Relaxed structures: Hf3N4

In Hf3N4, one Hf atom in 12 was replaced by Cu, Ir or Pt. All runs used one cell of 28 atoms, in which the atoms and the lattice relaxed.

Hf3N4 (I-43d), relaxed in PBE0-1/3:
{"group": "I-43d", "cell": {"a": 6.685}, "sites": [["Hf", "12a", 0, 0.25, 0.375], ["N", "16c", 0.0661, 0.0661, 0.0661]]}

Cu substituting for Hf in Hf3N4 (I-43d), 1 in 12, relaxed in r2SCAN:
{"group": "P-4", "cell": {"a": 6.698, "c": 6.733}, "sites": [["Cu", "1c", 0.5, 0.5, 0], ["Hf", "1b", 0, 0, 0.5], ["Hf", "2g", 0, 0.5, 0.2663], ["Hf", "4h", 0.1501, 0.7528, 0.8808], ["Hf", "4h", 0.2548, 0.3793, 0.6399], ["N", "4h", 0.0591, 0.6867, 0.5726], ["N", "4h", 0.0707, 0.8104, 0.1914], ["N", "4h", 0.1943, 0.4471, 0.9583], ["N", "4h", 0.3065, 0.4296, 0.3309]]}

Cu substituting for Hf in Hf3N4 (I-43d), 1 in 12, relaxed in PBEsol:
{"group": "P-4", "cell": {"a": 6.631, "c": 6.693}, "sites": [["Cu", "1c", 0.5, 0.5, 0], ["Hf", "1b", 0, 0, 0.5], ["Hf", "2g", 0, 0.5, 0.2637], ["Hf", "4h", 0.1443, 0.7521, 0.8796], ["Hf", "4h", 0.255, 0.3794, 0.6392], ["N", "4h", 0.0636, 0.6824, 0.5665], ["N", "4h", 0.0744, 0.8164, 0.1949], ["N", "4h", 0.1868, 0.444, 0.9606], ["N", "4h", 0.3103, 0.4254, 0.3265]]}

Cu substituting for Hf in Hf3N4 (I-43d), 1 in 12, relaxed in r2SCAN+rVV10:
{"group": "P-4", "cell": {"a": 6.671, "c": 6.717}, "sites": [["Cu", "1c", 0.5, 0.5, 0], ["Hf", "1b", 0, 0, 0.5], ["Hf", "2g", 0, 0.5, 0.2654], ["Hf", "4h", 0.1478, 0.7526, 0.8802], ["Hf", "4h", 0.255, 0.3795, 0.6395], ["N", "4h", 0.0603, 0.6855, 0.5707], ["N", "4h", 0.0717, 0.8122, 0.1922], ["N", "4h", 0.1924, 0.4462, 0.9589], ["N", "4h", 0.3077, 0.4285, 0.3295]]}

Ir substituting for Hf in Hf3N4 (I-43d), 1 in 12, spin-polarized, relaxed in r2SCAN:
28
Lattice="6.8247 0.0164 0 0 0 -6.6899 0.0166 6.6993 0" pbc="T T T"
Hf 5.136 3.998 -6.664
Hf 1.682 6.078 -6.664
N 3.056 3.649 -6.176
N 3.762 6.428 -6.176
N 1.258 1.314 -5.505
N 5.543 2.063 -5.505
Ir 3.401 1.688 -5.359
Hf 0.97 3.38 -5.052
Hf 5.848 6.696 -5.052
N 5.49 4.591 -4.606
N 1.328 5.485 -4.606
Hf 3.409 5.038 -4.126
N 3.851 0.424 -3.726
N 2.951 2.953 -3.726
Hf 1.629 0.766 -3.407
Hf 5.173 2.611 -3.407
N 6.404 0.41 -2.984
N 0.398 2.967 -2.984
Hf 6.821 5.046 -2.434
N 4.68 4.666 -2.037
N 2.138 5.41 -2.037
Hf 4.201 0.091 -1.574
Hf 2.6 3.285 -1.574
N 2.048 1.223 -1.379
N 4.753 2.154 -1.379
Hf 6.813 1.697 -0.937
N 0.452 3.756 -0.428
N 6.366 6.321 -0.428

Ir substituting for Hf in Hf3N4 (I-43d), 1 in 12, spin-polarized, relaxed in PBEsol:
28
Lattice="6.7163 0.0216 0 0 0 -6.6778 0.0216 6.6126 0" pbc="T T T"
Hf 5.048 4.029 -6.664
Hf 1.67 5.923 -6.664
N 2.98 3.684 -6.151
N 3.738 6.267 -6.151
N 1.222 1.276 -5.522
N 5.474 2.063 -5.522
Ir 3.348 1.669 -5.366
Hf 0.912 3.336 -5.031
Hf 5.806 6.615 -5.031
N 5.467 4.505 -4.564
N 1.251 5.446 -4.564
Hf 3.359 4.976 -4.116
N 3.84 0.451 -3.753
N 2.856 2.888 -3.753
Hf 1.616 0.791 -3.384
Hf 5.08 2.547 -3.384
N 6.271 0.456 -2.934
N 0.425 2.882 -2.934
Hf 6.717 4.986 -2.461
N 4.58 4.578 -2.09
N 2.138 5.373 -2.09
Hf 4.12 0.096 -1.563
Hf 2.576 3.243 -1.563
N 2.05 1.169 -1.34
N 4.646 2.169 -1.34
Hf 6.706 1.68 -0.913
N 0.485 3.753 -0.453
N 6.232 6.198 -0.453

Ir substituting for Hf in Hf3N4 (I-43d), 1 in 12, spin-polarized, relaxed in r2SCAN+rVV10:
28
Lattice="6.7789 0.0056 0 0 0 -6.6835 0.006 6.6553 0" pbc="T T T"
Hf 5.101 4 -6.661
Hf 1.656 6 -6.661
N 3.025 3.647 -6.164
N 3.732 6.353 -6.164
N 1.234 1.293 -5.512
N 5.517 2.051 -5.512
Ir 3.375 1.672 -5.376
Hf 0.932 3.351 -5.04
Hf 5.824 6.649 -5.04
N 5.465 4.544 -4.587
N 1.291 5.456 -4.587
Hf 3.378 5 -4.122
N 3.849 0.435 -3.736
N 2.902 2.909 -3.736
Hf 1.628 0.782 -3.396
Hf 5.123 2.562 -3.396
N 6.354 0.414 -2.966
N 0.396 2.93 -2.966
Hf 6.768 5.003 -2.449
N 4.627 4.616 -2.056
N 2.129 5.384 -2.056
Hf 4.162 0.079 -1.568
Hf 2.588 3.265 -1.568
N 2.046 1.201 -1.36
N 4.705 2.143 -1.36
Hf 6.765 1.675 -0.927
N 0.462 3.752 -0.436
N 6.294 6.248 -0.436

Ir substituting for Hf in Hf3N4 (I-43d), 1 in 12, spin-polarized, relaxed in PBE0-1/3:
28
Lattice="6.7883 -0.0014 0 0 0 -6.6819 -0.0009 6.6523 0" pbc="T T T"
Hf 5.101 3.969 -6.654
Hf 1.654 6.019 -6.654
N 3.028 3.615 -6.162
N 3.727 6.373 -6.162
N 1.244 1.297 -5.503
N 5.512 2.039 -5.503
Ir 3.378 1.668 -5.379
Hf 0.931 3.348 -5.043
Hf 5.825 6.64 -5.043
N 5.459 4.541 -4.59
N 1.297 5.447 -4.59
Hf 3.378 4.994 -4.125
N 3.845 0.442 -3.742
N 2.911 2.893 -3.742
Hf 1.629 0.78 -3.392
Hf 5.127 2.555 -3.392
N 6.364 0.403 -2.966
N 0.392 2.933 -2.966
Hf 6.772 4.993 -2.438
N 4.627 4.604 -2.05
N 2.129 5.384 -2.05
Hf 4.173 0.071 -1.574
Hf 2.584 3.265 -1.574
N 2.043 1.207 -1.36
N 4.713 2.128 -1.36
Hf 6.772 1.667 -0.936
N 0.45 3.744 -0.434
N 6.305 6.244 -0.434

Pt substituting for Hf in Hf3N4 (I-43d), 1 in 12, relaxed in r2SCAN:
28
Lattice="6.8903 0.2525 0 0 0 -6.6199 0.2502 6.8709 0" pbc="T T T"
N 3.145 3.886 -6.17
N 4.108 6.67 -6.17
N 1.385 1.465 -5.415
N 5.618 2.221 -5.415
Pt 3.501 1.843 -5.19
Hf 1.167 3.606 -5.062
Hf 6.086 6.95 -5.062
N 5.74 4.859 -4.612
N 1.513 5.697 -4.612
Hf 3.626 5.278 -4.041
N 3.735 0.452 -3.666
N 3.267 3.233 -3.666
Hf 1.539 0.757 -3.406
Hf 5.464 2.928 -3.406
N 6.397 0.641 -2.974
N 0.606 3.044 -2.974
Hf 7.072 5.404 -2.363
N 4.984 5.059 -2.008
N 2.269 5.498 -2.008
Hf 4.37 0.353 -1.603
Hf 2.633 3.332 -1.603
N 2.116 1.27 -1.405
N 4.887 2.415 -1.405
Hf 6.946 1.969 -0.845
N 0.471 3.774 -0.42
N 6.782 6.782 -0.42
Hf 5.198 4.227 -0.033
Hf 2.055 6.329 -0.033

Pt substituting for Hf in Hf3N4 (I-43d), 1 in 12, relaxed in PBEsol:
28
Lattice="6.7161 0.0494 0 0 0 -6.6812 0.0494 6.6511 0" pbc="T T T"
N 2.99 3.746 -6.19
N 3.788 6.278 -6.19
N 1.232 1.297 -5.524
N 5.497 2.075 -5.524
Pt 3.364 1.686 -5.355
Hf 0.93 3.376 -5.047
Hf 5.848 6.648 -5.047
N 5.498 4.545 -4.582
N 1.28 5.479 -4.582
Hf 3.389 5.012 -4.136
N 3.838 0.438 -3.769
N 2.89 2.935 -3.769
Hf 1.606 0.785 -3.389
Hf 5.122 2.588 -3.389
N 6.276 0.474 -2.948
N 0.452 2.899 -2.948
Hf 6.747 5.037 -2.466
N 4.615 4.625 -2.1
N 2.163 5.399 -2.1
Hf 4.14 0.117 -1.574
Hf 2.589 3.256 -1.574
N 2.065 1.18 -1.362
N 4.664 2.192 -1.362
Hf 6.722 1.711 -0.911
N 0.489 3.754 -0.464
N 6.289 6.27 -0.464
Hf 5.064 4.069 -0.009
Hf 1.714 5.954 -0.009

Pt substituting for Hf in Hf3N4 (I-43d), 1 in 12, relaxed in r2SCAN+rVV10:
28
Lattice="6.8251 0.2142 0 0 0 -6.6219 0.2118 6.8114 0" pbc="T T T"
N 3.103 3.872 -6.162
N 4.028 6.557 -6.162
N 1.344 1.419 -5.43
N 5.575 2.198 -5.43
Pt 3.459 1.809 -5.223
Hf 1.115 3.548 -5.045
Hf 6.015 6.881 -5.045
N 5.685 4.79 -4.591
N 1.445 5.639 -4.591
Hf 3.565 5.214 -4.061
N 3.742 0.447 -3.689
N 3.176 3.17 -3.689
Hf 1.548 0.761 -3.39
Hf 5.37 2.856 -3.39
N 6.341 0.619 -2.96
N 0.577 2.998 -2.96
Hf 6.978 5.321 -2.4
N 4.886 4.952 -2.035
N 2.244 5.477 -2.035
Hf 4.296 0.305 -1.59
Hf 2.622 3.313 -1.59
N 2.109 1.249 -1.389
N 4.81 2.368 -1.389
Hf 6.872 1.916 -0.855
N 0.486 3.765 -0.432
N 6.645 6.664 -0.432
Hf 5.158 4.206 -0.025
Hf 1.972 6.223 -0.025

Pt substituting for Hf in Hf3N4 (I-43d), 1 in 12, relaxed in PBE0-1/3:
28
Lattice="6.8575 0.2386 0 0 0 -6.6101 0.2367 6.8303 0" pbc="T T T"
N 3.127 3.849 -6.158
N 4.073 6.633 -6.158
N 1.387 1.45 -5.406
N 5.577 2.201 -5.406
Pt 3.482 1.826 -5.195
Hf 1.148 3.575 -5.048
Hf 6.051 6.907 -5.048
N 5.708 4.819 -4.598
N 1.492 5.662 -4.598
Hf 3.6 5.241 -4.024
N 3.735 0.463 -3.684
N 3.228 3.188 -3.684
Hf 1.541 0.757 -3.392
Hf 5.422 2.895 -3.392
N 6.367 0.634 -2.959
N 0.597 3.017 -2.959
Hf 7.029 5.36 -2.36
N 4.938 5 -2.021
N 2.262 5.481 -2.021
Hf 4.342 0.336 -1.599
Hf 2.621 3.315 -1.599
N 2.108 1.258 -1.397
N 4.855 2.393 -1.397
Hf 6.91 1.945 -0.854
N 0.475 3.759 -0.424
N 6.725 6.723 -0.424
Hf 5.168 4.199 -0.026
Hf 2.032 6.282 -0.026
